Relaxed structures: Ga8Te2Se5S

A uniaxial stress strained Ga8Te2Se5S along [11-20]. Positive strain is tensile. Indices refer to the conventional cell of the ordered crystal (P3m1). The atoms and the rest of the lattice relaxed, so that the only stress is the imposed one.

Ga8Te2Se5S (P3m1), -0.5% uniaxial strain along [11-20], relaxed in PBE+D3(BJ) (GPAW):
{"group": "Cm", "cell": {"a": 6.652, "b": 3.817, "c": 32.129, "beta": 90.0}, "sites": [["Ga", "2a", 0.0002, 0, 0.0866], ["Ga", "2a", 0.3331, 0, 0.3437], ["Ga", "2a", 0.3333, 0, 0.9059], ["Ga", "2a", 0.3336, 0, 0.4198], ["Ga", "2a", 0.3336, 0, 0.8293], ["Ga", "2a", 0.4998, 0.5, 0.1626], ["Ga", "2a", 0.4999, 0.5, 0.6665], ["Ga", "2a", 0.4999, 0.5, 0.5901], ["S", "2a", 0.0008, 0, 0.7988], ["Se", "2a", 0.0006, 0, 0.9421], ["Se", "2a", 0.0009, 0, 0.456], ["Se", "2a", 0.3325, 0, 0.1988], ["Se", "2a", 0.3326, 0, 0.7026], ["Se", "2a", 0.3326, 0, 0.554], ["Te", "2a", 0.0006, 0, 0.3002], ["Te", "2a", 0.3327, 0, 0.043]]}

Ga8Te2Se5S (P3m1), -1% uniaxial strain along [11-20], relaxed in PBE+D3(BJ) (GPAW):
{"group": "Cm", "cell": {"a": 6.66, "b": 3.798, "c": 32.163, "beta": 90.0}, "sites": [["Ga", "2a", 0.0004, 0, 0.0866], ["Ga", "2a", 0.3329, 0, 0.3438], ["Ga", "2a", 0.3333, 0, 0.9058], ["Ga", "2a", 0.3338, 0, 0.4197], ["Ga", "2a", 0.334, 0, 0.8294], ["Ga", "2a", 0.4995, 0.5, 0.1626], ["Ga", "2a", 0.4998, 0.5, 0.6664], ["Ga", "2a", 0.4998, 0.5, 0.5901], ["S", "2a", 0.0015, 0, 0.7988], ["Se", "2a", 0.0013, 0, 0.9421], ["Se", "2a", 0.0017, 0, 0.456], ["Se", "2a", 0.3317, 0, 0.1989], ["Se", "2a", 0.3319, 0, 0.7026], ["Se", "2a", 0.3319, 0, 0.554], ["Te", "2a", 0.0013, 0, 0.3002], ["Te", "2a", 0.332, 0, 0.043]]}

Ga8Te2Se5S (P3m1), -1.5% uniaxial strain along [11-20], relaxed in PBE+D3(BJ) (GPAW):
{"group": "Cm", "cell": {"a": 6.667, "b": 3.779, "c": 32.197, "beta": 90.0}, "sites": [["Ga", "2a", 0.0006, 0, 0.0867], ["Ga", "2a", 0.3327, 0, 0.3438], ["Ga", "2a", 0.3332, 0, 0.9058], ["Ga", "2a", 0.334, 0, 0.4197], ["Ga", "2a", 0.3342, 0, 0.8295], ["Ga", "2a", 0.4993, 0.5, 0.1625], ["Ga", "2a", 0.4997, 0.5, 0.6663], ["Ga", "2a", 0.4998, 0.5, 0.5902], ["S", "2a", 0.0022, 0, 0.7987], ["Se", "2a", 0.0019, 0, 0.9422], ["Se", "2a", 0.0025, 0, 0.456], ["Se", "2a", 0.3308, 0, 0.1989], ["Se", "2a", 0.3312, 0, 0.7026], ["Se", "2a", 0.3312, 0, 0.5539], ["Te", "2a", 0.0019, 0, 0.3002], ["Te", "2a", 0.3314, 0, 0.043]]}

Ga8Te2Se5S (P3m1), -1.5% uniaxial strain along [11-20], other dimensions held, relaxed in PBE+D3(BJ) (GPAW):
{"group": "Cm", "cell": {"a": 6.645, "b": 3.779, "c": 32.092, "beta": 90.0}, "sites": [["Ga", "2a", 0.0004, 0, 0.0866], ["Ga", "2a", 0.3328, 0, 0.3438], ["Ga", "2a", 0.3333, 0, 0.9059], ["Ga", "2a", 0.334, 0, 0.4198], ["Ga", "2a", 0.3341, 0, 0.8293], ["Ga", "2a", 0.4994, 0.5, 0.1626], ["Ga", "2a", 0.4997, 0.5, 0.6664], ["Ga", "2a", 0.4998, 0.5, 0.5901], ["S", "2a", 0.0019, 0, 0.7984], ["Se", "2a", 0.0016, 0, 0.9424], ["Se", "2a", 0.0021, 0, 0.4563], ["Se", "2a", 0.3312, 0, 0.1992], ["Se", "2a", 0.3315, 0, 0.7029], ["Se", "2a", 0.3316, 0, 0.5537], ["Te", "2a", 0.0016, 0, 0.2999], ["Te", "2a", 0.3317, 0, 0.0427]]}
